Computed properties of Mg3Mo2WRh6 (Cmmm)

This crystal was modelled from MgWRh2 (P4/mmm) by replacing 66.7% of the W by Mo in an ordered pattern.

How was it computed?
r2SCAN: meta-GGA DFT, gave the structure
PBEsol: plane-wave DFT, relaxed for itself
SevenNet-l3i5: machine-learned potential, relaxed for itself

Computing times, on virtual CPUs of a shared AMD EPYC server
Method | k-points | One run
r2SCAN | 8×8×4 | 2 min on 1 CPU
PBEsol | 8×8×4 | 64 s on 1 CPU
SevenNet-l3i5 | n/a | under 1 s on 1 CPU
One run is the wall time to compute the 12-atom cell from scratch, at fixed geometry with those k-points, plus any analysis of its bands, orbitals and charges, which differs between methods.

The density of states is a broadened average over interpolated bands, and can be 20% or more from the value at the Fermi level itself.

Where are the atoms?
The crystal is orthorhombic, Cmmm (No. 65), with a = 4.053 Å, b = 12.162 Å, c = 7.169 Å. Its sites are Mg 4i (0, 0.1664, 0), 2b (0, 1/2, 0); Rh 8n (0, 0.3343, 0.253), 4k (0, 0, 0.259); Mo 4j (0, 0.1723, 1/2); W 2c (0, 1/2, 1/2).

What is known of its stability?
At 0 K, r2SCAN finds no imaginary vibration at the zone centre, though SevenNet-l3i5 finds it unstable, with imaginary vibration in a supercell of 48 atoms (down to 63i cm⁻¹).

What does the calculation predict?
Formation energy (eV/atom): r2SCAN gives −0.330, PBEsol gives −0.314, SevenNet-l3i5 gives −0.352
Volume per atom (Å³): r2SCAN gives 14.73, PBEsol gives 14.58, SevenNet-l3i5 gives 15.34
Bulk modulus (GPa): PBEsol gives 177, SevenNet-l3i5 gives 140
Density of states within 0.4 eV of E_F (states/eV per atom): r2SCAN gives 0.59, PBEsol gives 0.62
Shear modulus (GPa): PBEsol gives 100, SevenNet-l3i5 gives 51
Debye temperature from elasticity (K): PBEsol gives 425, SevenNet-l3i5 gives 309

It has no band gap in r2SCAN, and the states at the Fermi level are mainly Rh d and Mo d.